Relaxed structures: Mg4Zn4S7Se

One point defect at a time was put into Mg4Zn4S7Se: S vacancy (site 3 of 7); Zn vacancy (site 2 of 4); Zn vacancy (site 3 of 4). The perfect cell has 48 atoms. Its lattice was held, and the atoms relaxed.

A neutral S vacancy (site 3 of 7) in Mg4Zn4S7Se (P3m1), 48-atom cell, relaxed in r2SCAN:
{"group": "P31m", "cell": {"a": 6.8, "c": 25.779}, "sites": [["Mg", "1a", 0, 0, 0.992], ["Mg", "2b", "1/3", "2/3", 0.9947], ["Mg", "3c", 0, 0.3076, 0.3719], ["Mg", "3c", 0, 0.6643, 0.6229], ["Mg", "3c", 0, 0.6723, 0.1358], ["S", "1a", 0, 0, 0.5909], ["S", "1a", 0, 0, 0.8397], ["S", "2b", "1/3", "2/3", 0.3465], ["S", "2b", "1/3", "2/3", 0.5879], ["S", "2b", "1/3", "2/3", 0.8396], ["S", "3c", 0, 0.3275, 0.4681], ["S", "3c", 0, 0.3352, 0.96], ["S", "3c", 0, 0.6662, 0.719], ["S", "3c", 0, 0.6765, 0.2318], ["Se", "1a", 0, 0, 0.0918], ["Se", "2b", "1/3", "2/3", 0.0954], ["Zn", "1a", 0, 0, 0.277], ["Zn", "1a", 0, 0, 0.5006], ["Zn", "1a", 0, 0, 0.7485], ["Zn", "2b", "1/3", "2/3", 0.2554], ["Zn", "2b", "1/3", "2/3", 0.4964], ["Zn", "2b", "1/3", "2/3", 0.7486], ["Zn", "3c", 0, 0.334, 0.8689]]}

A neutral S vacancy (site 3 of 7) in Mg4Zn4S7Se (P3m1), 48-atom cell, relaxed in PBEsol:
{"group": "P31m", "cell": {"a": 6.765, "c": 25.717}, "sites": [["Mg", "1a", 0, 0, 0.9913], ["Mg", "2b", "1/3", "2/3", 0.9945], ["Mg", "3c", 0, 0.3026, 0.372], ["Mg", "3c", 0, 0.6639, 0.623], ["Mg", "3c", 0, 0.6728, 0.1366], ["S", "1a", 0, 0, 0.5906], ["S", "1a", 0, 0, 0.8394], ["S", "2b", "1/3", "2/3", 0.347], ["S", "2b", "1/3", "2/3", 0.5873], ["S", "2b", "1/3", "2/3", 0.8393], ["S", "3c", 0, 0.3274, 0.4683], ["S", "3c", 0, 0.3356, 0.959], ["S", "3c", 0, 0.6662, 0.7193], ["S", "3c", 0, 0.677, 0.2328], ["Se", "1a", 0, 0, 0.0914], ["Se", "2b", "1/3", "2/3", 0.0954], ["Zn", "1a", 0, 0, 0.2762], ["Zn", "1a", 0, 0, 0.5006], ["Zn", "1a", 0, 0, 0.7484], ["Zn", "2b", "1/3", "2/3", 0.2565], ["Zn", "2b", "1/3", "2/3", 0.496], ["Zn", "2b", "1/3", "2/3", 0.7485], ["Zn", "3c", 0, 0.334, 0.8682]]}

A neutral Zn vacancy (site 2 of 4) in Mg4Zn4S7Se (P3m1), 48-atom cell, spin-polarized, relaxed in r2SCAN:
{"group": "P31m", "cell": {"a": 6.8, "c": 25.779}, "sites": [["Mg", "1a", 0, 0, 0.3784], ["Mg", "2b", "1/3", "2/3", 0.3783], ["Mg", "3c", 0, 0.3329, 0.6261], ["Mg", "3c", 0, 0.3336, 0.1306], ["Mg", "3c", 0, 0.6755, 0.9891], ["S", "1a", 0, 0, 0.4738], ["S", "1a", 0, 0, 0.9534], ["S", "2b", "1/3", "2/3", 0.4737], ["S", "2b", "1/3", "2/3", 0.9604], ["S", "3c", 0, 0.3316, 0.7216], ["S", "3c", 0, 0.3335, 0.226], ["S", "3c", 0, 0.6435, 0.8401], ["S", "3c", 0, 0.6663, 0.5931], ["S", "3c", 0, 0.6667, 0.3454], ["Se", "3c", 0, 0.6674, 0.0898], ["Zn", "2b", "1/3", "2/3", 0.8709], ["Zn", "3c", 0, 0.6666, 0.5025], ["Zn", "3c", 0, 0.6667, 0.2547], ["Zn", "3c", 0, 0.6674, 0.751]]}

A neutral Zn vacancy (site 2 of 4) in Mg4Zn4S7Se (P3m1), 48-atom cell, spin-polarized, relaxed in PBEsol:
{"group": "P31m", "cell": {"a": 6.765, "c": 25.717}, "sites": [["Mg", "1a", 0, 0, 0.379], ["Mg", "2b", "1/3", "2/3", 0.379], ["Mg", "3c", 0, 0.333, 0.6273], ["Mg", "3c", 0, 0.3337, 0.1308], ["Mg", "3c", 0, 0.6787, 0.9867], ["S", "1a", 0, 0, 0.4746], ["S", "1a", 0, 0, 0.9484], ["S", "2b", "1/3", "2/3", 0.4745], ["S", "2b", "1/3", "2/3", 0.9591], ["S", "3c", 0, 0.3321, 0.7229], ["S", "3c", 0, 0.3335, 0.2263], ["S", "3c", 0, 0.651, 0.8412], ["S", "3c", 0, 0.6664, 0.5934], ["S", "3c", 0, 0.6667, 0.3451], ["Se", "3c", 0, 0.6677, 0.0883], ["Zn", "2b", "1/3", "2/3", 0.8692], ["Zn", "3c", 0, 0.6666, 0.5031], ["Zn", "3c", 0, 0.6668, 0.2548], ["Zn", "3c", 0, 0.6677, 0.7524]]}

A neutral Zn vacancy (site 3 of 4) in Mg4Zn4S7Se (P3m1), 48-atom cell, spin-polarized, relaxed in r2SCAN:
{"group": "P31m", "cell": {"a": 6.8, "c": 25.779}, "sites": [["Mg", "1a", 0, 0, 0.9915], ["Mg", "2b", "1/3", "2/3", 0.9902], ["Mg", "3c", 0, 0.333, 0.3784], ["Mg", "3c", 0, 0.6657, 0.1309], ["Mg", "3c", 0, 0.6657, 0.6262], ["S", "1a", 0, 0, 0.3451], ["S", "1a", 0, 0, 0.5937], ["S", "1a", 0, 0, 0.8394], ["S", "2b", "1/3", "2/3", 0.3454], ["S", "2b", "1/3", "2/3", 0.5925], ["S", "2b", "1/3", "2/3", 0.8416], ["S", "3c", 0, 0.3316, 0.9583], ["S", "3c", 0, 0.3327, 0.4736], ["S", "3c", 0, 0.6403, 0.7211], ["S", "3c", 0, 0.6663, 0.2261], ["Se", "1a", 0, 0, 0.0909], ["Se", "2b", "1/3", "2/3", 0.0899], ["Zn", "1a", 0, 0, 0.2547], ["Zn", "1a", 0, 0, 0.5031], ["Zn", "2b", "1/3", "2/3", 0.255], ["Zn", "2b", "1/3", "2/3", 0.5022], ["Zn", "2b", "1/3", "2/3", 0.7516], ["Zn", "3c", 0, 0.3291, 0.8672]]}

A neutral Zn vacancy (site 3 of 4) in Mg4Zn4S7Se (P3m1), 48-atom cell, spin-polarized, relaxed in PBEsol:
{"group": "P31m", "cell": {"a": 6.765, "c": 25.717}, "sites": [["Mg", "1a", 0, 0, 0.9901], ["Mg", "2b", "1/3", "2/3", 0.9882], ["Mg", "3c", 0, 0.3331, 0.3796], ["Mg", "3c", 0, 0.6652, 0.1314], ["Mg", "3c", 0, 0.6668, 0.6281], ["S", "1a", 0, 0, 0.3452], ["S", "1a", 0, 0, 0.5938], ["S", "1a", 0, 0, 0.8365], ["S", "2b", "1/3", "2/3", 0.3455], ["S", "2b", "1/3", "2/3", 0.5935], ["S", "2b", "1/3", "2/3", 0.8405], ["S", "3c", 0, 0.331, 0.9563], ["S", "3c", 0, 0.3331, 0.4748], ["S", "3c", 0, 0.6517, 0.7231], ["S", "3c", 0, 0.6663, 0.2266], ["Se", "1a", 0, 0, 0.0901], ["Se", "2b", "1/3", "2/3", 0.0886], ["Zn", "1a", 0, 0, 0.2552], ["Zn", "1a", 0, 0, 0.5039], ["Zn", "2b", "1/3", "2/3", 0.2555], ["Zn", "2b", "1/3", "2/3", 0.5036], ["Zn", "2b", "1/3", "2/3", 0.7499], ["Zn", "3c", 0, 0.3275, 0.8652]]}
